Relaxed structures: ScRuNiSi2

One point defect at a time was put into ScRuNiSi2: Ni vacancy; Si-on-Ni antisite; Ru vacancy. The perfect cell has 25 atoms. Its lattice was held, and the atoms relaxed.

ScRuNiSi2 (I-4m2), relaxed in r2SCAN+rVV10:
{"group": "I-4m2", "cell": {"a": 3.85, "c": 9.793}, "sites": [["Ni", "2c", 0, 0.5, 0.25], ["Ru", "2d", 0, 0.5, 0.75], ["Sc", "2a", 0, 0, 0], ["Si", "4e", 0, 0, 0.3801]]}

A neutral Ni vacancy in ScRuNiSi2 (I-4m2), 25-atom cell, relaxed in r2SCAN:
{"group": "I-4", "cell": {"a": 8.629, "c": 9.81}, "sites": [["Ni", "8g", 0.1042, 0.2026, 0.2509], ["Ru", "2c", 0, 0.5, 0.25], ["Ru", "8g", 0.1026, 0.1906, 0.7444], ["Sc", "2b", 0, 0, 0.5], ["Sc", "8g", 0.1014, 0.7021, 0.9967], ["Si", "4e", 0, 0, 0.1195], ["Si", "8g", 0.0954, 0.6826, 0.636], ["Si", "8g", 0.0962, 0.6958, 0.3871]]}

A neutral Ni vacancy in ScRuNiSi2 (I-4m2), 25-atom cell, relaxed in PBEsol:
{"group": "I-4", "cell": {"a": 8.578, "c": 9.801}, "sites": [["Ni", "8g", 0.105, 0.2025, 0.2518], ["Ru", "2c", 0, 0.5, 0.25], ["Ru", "8g", 0.1028, 0.1895, 0.7432], ["Sc", "2b", 0, 0, 0.5], ["Sc", "8g", 0.1023, 0.7035, 0.9983], ["Si", "4e", 0, 0, 0.119], ["Si", "8g", 0.0936, 0.6774, 0.6375], ["Si", "8g", 0.0961, 0.695, 0.389]]}

A neutral Ni vacancy in ScRuNiSi2 (I-4m2), 25-atom cell, relaxed in r2SCAN+rVV10:
{"group": "I-4", "cell": {"a": 8.608, "c": 9.793}, "sites": [["Ni", "8g", 0.1043, 0.2026, 0.2511], ["Ru", "2c", 0, 0.5, 0.25], ["Ru", "8g", 0.1026, 0.1905, 0.7442], ["Sc", "2b", 0, 0, 0.5], ["Sc", "8g", 0.1017, 0.7025, 0.9972], ["Si", "4e", 0, 0, 0.1193], ["Si", "8g", 0.0952, 0.6818, 0.636], ["Si", "8g", 0.0962, 0.6956, 0.3875]]}

A neutral Si-on-Ni antisite in ScRuNiSi2 (I-4m2), 25-atom cell, relaxed in r2SCAN:
{"group": "I-4", "cell": {"a": 8.629, "c": 9.81}, "sites": [["Ni", "8g", 0.1002, 0.1989, 0.2491], ["Ru", "2c", 0, 0.5, 0.25], ["Ru", "8g", 0.0946, 0.2098, 0.7531], ["Sc", "2b", 0, 0, 0.5], ["Sc", "8g", 0.0983, 0.7002, 0.0065], ["Si", "2d", 0, 0.5, 0.75], ["Si", "4e", 0, 0, 0.1206], ["Si", "8g", 0.1018, 0.7042, 0.3743], ["Si", "8g", 0.1044, 0.7106, 0.6089]]}

A neutral Si-on-Ni antisite in ScRuNiSi2 (I-4m2), 25-atom cell, relaxed in PBEsol:
{"group": "I-4", "cell": {"a": 8.578, "c": 9.801}, "sites": [["Ni", "8g", 0.1001, 0.1986, 0.249], ["Ru", "2c", 0, 0.5, 0.25], ["Ru", "8g", 0.0939, 0.2111, 0.7537], ["Sc", "2b", 0, 0, 0.5], ["Sc", "8g", 0.0981, 0.6996, 0.0067], ["Si", "2d", 0, 0.5, 0.75], ["Si", "4e", 0, 0, 0.12], ["Si", "8g", 0.102, 0.705, 0.3739], ["Si", "8g", 0.1044, 0.7115, 0.6072]]}

A neutral Si-on-Ni antisite in ScRuNiSi2 (I-4m2), 25-atom cell, relaxed in r2SCAN+rVV10:
{"group": "I-4", "cell": {"a": 8.608, "c": 9.793}, "sites": [["Ni", "8g", 0.1001, 0.1989, 0.2491], ["Ru", "2c", 0, 0.5, 0.25], ["Ru", "8g", 0.0946, 0.2098, 0.7531], ["Sc", "2b", 0, 0, 0.5], ["Sc", "8g", 0.0983, 0.7, 0.0064], ["Si", "2d", 0, 0.5, 0.75], ["Si", "4e", 0, 0, 0.1203], ["Si", "8g", 0.1018, 0.7042, 0.3745], ["Si", "8g", 0.1044, 0.7106, 0.6087]]}

A neutral Ru vacancy in ScRuNiSi2 (I-4m2), 25-atom cell, relaxed in r2SCAN:
{"group": "I-4", "cell": {"a": 8.629, "c": 9.81}, "sites": [["Ni", "2b", 0, 0, 0.5], ["Ni", "8g", 0.0994, 0.6966, 0.0017], ["Ru", "8g", 0.1056, 0.7007, 0.4987], ["Sc", "2c", 0, 0.5, 0.25], ["Sc", "8g", 0.1022, 0.2002, 0.7482], ["Si", "4f", 0, 0.5, 0.6277], ["Si", "8g", 0.0929, 0.182, 0.1171], ["Si", "8g", 0.0974, 0.1995, 0.367]]}

A neutral Ru vacancy in ScRuNiSi2 (I-4m2), 25-atom cell, relaxed in PBEsol:
{"group": "I-4", "cell": {"a": 8.578, "c": 9.801}, "sites": [["Ni", "2b", 0, 0, 0.5], ["Ni", "8g", 0.0999, 0.6953, 0.0029], ["Ru", "8g", 0.106, 0.7008, 0.4974], ["Sc", "2c", 0, 0.5, 0.25], ["Sc", "8g", 0.103, 0.2016, 0.7471], ["Si", "4f", 0, 0.5, 0.6282], ["Si", "8g", 0.091, 0.177, 0.1147], ["Si", "8g", 0.0973, 0.1984, 0.365]]}

A neutral Ru vacancy in ScRuNiSi2 (I-4m2), 25-atom cell, relaxed in r2SCAN+rVV10:
{"group": "I-4", "cell": {"a": 8.608, "c": 9.793}, "sites": [["Ni", "2b", 0, 0, 0.5], ["Ni", "8g", 0.0995, 0.6964, 0.002], ["Ru", "8g", 0.1056, 0.7008, 0.4984], ["Sc", "2c", 0, 0.5, 0.25], ["Sc", "8g", 0.1024, 0.2006, 0.748], ["Si", "4f", 0, 0.5, 0.6279], ["Si", "8g", 0.0924, 0.1809, 0.1167], ["Si", "8g", 0.0974, 0.1992, 0.3665]]}
